Crystal record: Ba3NbV2O9 (P1)

The starting structure is that of Ba3Cr2WO9 (P63/mmc), with Cr replaced by V, and W replaced by Nb.

VASP relaxed the atoms and the lattice in PBE+U, with PBE PAW potentials (O, V_pv, Nb_pv, Ba_sv_GW), a 520 eV cutoff, Gaussian smearing of 0.05 eV, U = 3.25 eV on V d and 5×5×2 k-points along the computed cell's own vectors. The spins are collinear and spin–orbit coupling is left out, so no moment has an orbital part. An atom's moment is the part within a sphere round it, so the atoms' moments needn't add up to the cell's. In a test, such moments on V to Ni lay typically 0.2 to 0.4 μB from measured ordered moments. In a test, a search of spin orders like the one below ended with antiparallel spins for three in four known antiferromagnets, and with parallel ones for seven in eight ferromagnets.

Computing times, on virtual CPUs of a shared Intel Xeon server
Method | k-points | Work | Runs | Total CPU time
PBE+U (VASP) | 5×5×2 | 1 cell of 30 atoms, relaxed | 27 | 64 h
A total includes any relaxation, mostly from another method's geometry, and further runs for band edges, spin states, other properties or references, whose cells and meshes can differ.

The relaxed crystal lies within 0.1 Å of the higher symmetry C2. In a test of crystals so near a higher symmetry, about one in twenty had stopped over 1 meV per atom short of its minimum. The PBE+U formation energy is against the pure elements, each relaxed by the same method but with no U on V. It includes the fitted corrections of Wang et al. (2021) that the Materials Project uses: −0.687 eV for each O and −1.700 eV for each V. In a test on known compounds, such values lay typically 0.05 eV per atom from measured enthalpies, and over 0.18 in one case of ten. It doesn't show whether the crystal is stable against other compounds.

The crystal is triclinic (P1). Its 30-atom cell in fractional coordinates:
a, b, c = 5.817, 5.822, 14.34 Å; α, β, γ = 89.91°, 89.99°, 120.11°
O 0.4819 0.9581 0.7525
O 0.0405 0.5179 0.7473
O 0.4834 0.515 0.7495
O 0.5179 0.023 0.2506
O 0.974 0.4818 0.2471
O 0.5158 0.4832 0.25
O 0.8419 0.6788 0.0764
O 0.3195 0.1571 0.4229
O 0.8278 0.1579 0.4233
O 0.8418 0.1707 0.0754
O 0.3341 0.1755 0.077
O 0.1809 0.3607 0.9146
O 0.6828 0.8498 0.9139
O 0.177 0.8516 0.9151
O 0.8247 0.6661 0.4227
O 0.1462 0.8236 0.585
O 0.1483 0.3174 0.5854
O 0.6371 0.8195 0.5845
V 0.6644 0.3272 0.3414
V 0.3411 0.6694 0.8428
V 0.672 0.3333 0.1576
V 0.3295 0.6577 0.6565
Nb 0.0007 0.9966 0.4978
Nb 0.0023 0.9978 0.0014
Ba 0.0018 0.9975 0.7497
Ba 0.0007 0.9981 0.2496
Ba 0.6708 0.3352 0.9021
Ba 0.6636 0.3285 0.598
Ba 0.335 0.6681 0.1055
Ba 0.3302 0.6635 0.3936

Spin moments in μB, in the same order of atoms:
PBE+U: −0.03 −0.03 −0.01 −0.01 −0.02 −0.01 0.00 0.00 −0.01 −0.01 −0.01 −0.04 0.01 0.00 −0.01 0.00 0.01 −0.04 1.82 1.03 1.80 1.03 0.08 0.08 0.00 0.00 0.00 0.00 0.00 0.00

Property | Method and value
Net spin moment of the 30-atom cell | PBE+U gives 6.00 μB
Formation energy | PBE+U gives −3.055 eV/atom
Volume | PBE+U gives 14.01 Å³ per atom

In PBE+U the state given has parallel spins, and a gap at the computed k-points. Its spins started with sizes of 3 μB on V and 0.6 μB on Nb. The crystal was first relaxed from a start with parallel spins, and two other patterns of signs were then tried at that geometry. The first state was taken further. The nearest other had antiparallel spins that cancel, and lay 2 meV per atom of V above it. So small a difference leaves the true order open. While the symmetry was kept, the lowest of these states had partly filled d levels and no gap. So it was relaxed again with no symmetry, which lets the d orbitals fill otherwise. That lowered it by 15 meV per atom, and gave the structure and values here. The orders weren't compared again. Any distortions of under 0.02 Å were then averaged out. The crystal started in the space group P63/mmc and ended in P1. That change may belong to this one state at 0 K, and need not be seen in a sample.